Crystal record: Bi4Se2S (R-3m)

This crystal was modelled from Sb4Te2S (R-3m; itself a constructed crystal) by replacing Sb by Bi, then replacing Te by Se.

The geometry is from r2SCAN+D3(BJ) (our DFT code, 500 eV cutoff) under symmetry constraints. Single-point runs followed with LDA (VASP). Values from the hybrid HSE06+D3(BJ) (our DFT code) and rVV10 (our DFT code) follow a separate relaxation.

Computing times, on virtual CPUs of a shared AMD EPYC server
Method | k-points | One run
r2SCAN+D3(BJ) (our DFT code) | 9×9×9 | 3.4 min on 1 CPU
r2SCAN+D3(BJ) (VASP) | 9×9×9 | not given
rVV10 (our DFT code) | 9×9×9 | 88 s on 1 CPU
LDA (VASP) | 9×9×9 | not given
LAK (VASP) | 9×9×9 | not given
mTASK (VASP) | 9×9×9 | not given
HISS+SOC (our DFT code) | 5×5×5 | 7.4 min on 12 CPUs
HSE06+D3(BJ) (our DFT code) | 9×9×9 | 2.3 min on 16 CPUs
One run is the wall time to compute the 7-atom cell from scratch, at fixed geometry with those k-points, plus any analysis of its bands, orbitals and charges, which differs between methods.

The formation energy's elemental references include the S8 molecule. HSE06+D3(BJ) (our DFT code): In tests on layered crystals, this functional made a layer's own lattice about 1% too small, and put the layers about 3% too close. HSE06+D3(BJ) tends to make a metal's bands too wide and its moments too large, so a GGA is often nearer to measurement. The density of states is a broadened average over interpolated bands, and can be 20% or more from the value at the Fermi level itself.

Trigonal, R-3m (No. 166, hexagonal axes), with a = 4.226 Å, c = 40.639 Å
S 3a (0, 0, 0)
Bi 6c (0, 0, 0.1453), 6c (0, 0, 0.2908)
Se 6c (0, 0, 0.4133)

Method | Formation energy (eV/atom) | Volume per atom (Å³) | Density of states within 0.4 eV of E_F (states/eV per atom)
r2SCAN+D3(BJ) | −0.322 | 29.94 | 0.13
HSE06+D3(BJ) | −0.313 | 28.01 | 0.10
rVV10 | −0.303 | 31.02 | 0.18
LDA | n/a | n/a | 0.17

It has no band gap in r2SCAN+D3(BJ), and the states at the Fermi level are mainly Bi p. It has none in HSE06+D3(BJ) either.

The measured lattice constant a is 4.2239 Å (Bayliss, 1991), while r2SCAN+D3(BJ) gives 4.226 Å. The measured lattice constant c is 39.94 Å (Bayliss, 1991), while r2SCAN+D3(BJ) gives 40.639 Å. The measured volume per atom is 29.39 Å³ (Bayliss, 1991), while r2SCAN+D3(BJ) gives 29.94 Å³.